Relaxed structures: BaFe2Se4

Biaxial strain was applied to BaFe2Se4 in the (001) plane. Positive strain is tensile. Indices refer to the conventional cell of the ordered crystal (I4/m). The atoms and the rest of the lattice relaxed, so that the only stress is the imposed one.

BaFe2Se4 (I4/m), spin-polarized, not the ground state, relaxed in PBEsol (GPAW):
{"group": "I4/m", "cell": {"a": 7.764, "c": 5.177}, "sites": [["Ba", "2b", 0, 0, 0.5], ["Fe", "4d", 0, 0.5, 0.25], ["Se", "8h", 0.1176, 0.7053, 0]]}

BaFe2Se4 (I4/m), spin-polarized, not the ground state, relaxed in LDA (SIESTA) (doubtful):
{"group": "I4/m", "cell": {"a": 7.617, "c": 5.108}, "sites": [["Ba", "2b", 0, 0, 0.5], ["Fe", "4d", 0, 0.5, 0.25], ["Se", "8h", 0.1183, 0.71, 0]]}

BaFe2Se4 (I4/m), +1.5% biaxial strain in the (001) plane, spin-polarized, not the ground state, relaxed in PBEsol (GPAW):
{"group": "I4/m", "cell": {"a": 7.88, "c": 5.149}, "sites": [["Ba", "2b", 0, 0, 0.5], ["Fe", "4d", 0, 0.5, 0.25], ["Se", "8h", 0.1176, 0.7026, 0]]}

BaFe2Se4 (I4/m), +1.5% biaxial strain in the (001) plane, spin-polarized, not the ground state, relaxed in LDA (SIESTA) (doubtful):
{"group": "I4/m", "cell": {"a": 7.732, "c": 5.074}, "sites": [["Ba", "2b", 0, 0, 0.5], ["Fe", "4d", 0, 0.5, 0.25], ["Se", "8h", 0.1184, 0.7073, 0]]}
